Relaxed structures: Pt4Pd

Films of Pt4Pd with (100) faces were cut to different thicknesses. Each has the bulk's composition, and bare surfaces. Indices refer to the conventional cell of the ordered crystal (C2/m). On the cubic axes of the simpler crystal in which Pd and Pt aren't told apart, (100) is of the type {211}. The in-plane lattice was held at the bulk's, and all atoms relaxed.

The (100) surface of Pt4Pd (C2/m), 4.0 Å film, relaxed in PBEsol:
5
Lattice="6.7658 0 0 0 2.7635 0 0 0 16.1903" pbc="T T F"
Pt 3.228 1.382 6.794
Pt 0.965 0 7.124
Pd 5.643 1.382 8.095
Pt 3.555 0 9.067
Pt 1.292 1.382 9.396

The (100) surface of Pt4Pd (C2/m), 8.0 Å film, relaxed in PBEsol:
10
Lattice="6.7658 0 0 0 2.7635 0 0 0 20.1795" pbc="T T F"
Pt 3.234 1.382 6.676
Pt 1.049 0 7.285
Pd 5.619 1.382 7.95
Pt 3.393 0 8.953
Pt 1.083 1.382 9.704
Pt 5.697 0 10.475
Pt 3.387 1.382 11.227
Pd 1.161 0 12.229
Pt 5.731 1.382 12.895
Pt 3.546 0 13.503

The (100) surface of Pt4Pd (C2/m), 12.0 Å film, relaxed in PBEsol:
15
Lattice="6.7658 0 0 0 2.7635 0 0 0 24.1687" pbc="T T F"
Pt 3.215 1.382 6.707
Pt 1.025 0 7.288
Pd 5.594 1.382 7.943
Pt 3.383 0 8.991
Pt 1.073 1.382 9.69
Pt 5.659 0 10.473
Pt 3.392 1.382 11.299
Pd 1.137 0 12.084
Pt 5.648 1.382 12.87
Pt 3.381 0 13.696
Pt 1.201 1.382 14.479
Pt 5.657 0 15.177
Pd 3.446 1.382 16.226
Pt 1.249 0 16.881
Pt 5.825 1.382 17.462
